Au2CdSnS3Se (Cm)

This crystal was built from Ag2CdSnS3Se (Cm) by replacing Ag by Au.

The geometry is from HSE06 (our DFT code, 420 eV cutoff) under symmetry constraints. Single-point runs followed with r2SCAN+D3(BJ) (VASP). Values from r2SCAN (our DFT code) and the machine-learned potential PET-MAD-S 1.6 follow a separate relaxation.

Computing times, on virtual CPUs of a shared AMD EPYC server
Method | k-points | One run
HSE06 (our DFT code) | 3×3×2 | 71 s on 1 CPU
r2SCAN (our DFT code) | 5×5×4 | 89 s on 1 CPU
r2SCAN+D3(BJ) (VASP) | 5×5×4 | not given
HISS (our DFT code) | 3×3×2 | 1.9 min on 1 CPU
PET-MAD-S 1.6 | n/a | under 1 s on 1 CPU
One run is the wall time to compute the 8-atom cell from scratch, at fixed geometry with those k-points, plus any analysis of its bands, orbitals and charges, which differs between methods. Semilocal runs correct the energies, forces and stresses of HSE06 (our DFT code) and HISS (our DFT code) for a coarse k-mesh, and a single run's time leaves them out.

The formation energy's elemental references include the S8 molecule. The HSE06 k-mesh is coarse, which can put its gap about 0.05 eV off.

The crystal is monoclinic, Cm (No. 8), with a = 8.388 Å, b = 8.153 Å, c = 7.266 Å, β = 123.8°. Its sites are S 2a (0.124, 0, 0.292), 4b (0.124, 0.259, 0.741); Se 2a (0.578, 0, 0.240); Au 4b (0.079, 0.191, 0.019); Cd 2a (0.950, 0, 0.517); Sn 2a (0.477, 0, 0.509). Cd has 3 S at 2.57 to 2.74 and 1 Se at 2.60 Å; Sn has 3 S at 2.43 to 2.46 and 1 Se at 2.53 Å.

At 0 K, HSE06 finds no imaginary vibration at the zone centre, though PBEsol in our DFT code finds a vibration that is very soft or unstable.

Property | Method and value
Band gap (eV) | HSE06 gives 0.99, r2SCAN gives 0.53, r2SCAN+D3(BJ) gives 0.50
Formation energy (eV/atom) | HSE06 gives −0.295, r2SCAN gives −0.314, PET-MAD-S 1.6 gives −0.315
Volume per atom (Å³) | HSE06 gives 25.80, r2SCAN gives 25.35, PET-MAD-S 1.6 gives 24.75
Bulk modulus (GPa) | PET-MAD-S 1.6 gives 42
Harmonic-mean electron mass (m_e) | r2SCAN gives 0.330
Harmonic-mean hole mass (m_e) | r2SCAN gives 0.50

In HSE06 the gap is indirect. The hybrid HISS in our DFT code disagrees on the band gap, giving 1.36 eV. PBEsol in our DFT code disagrees on the band gap, giving 0.15 eV.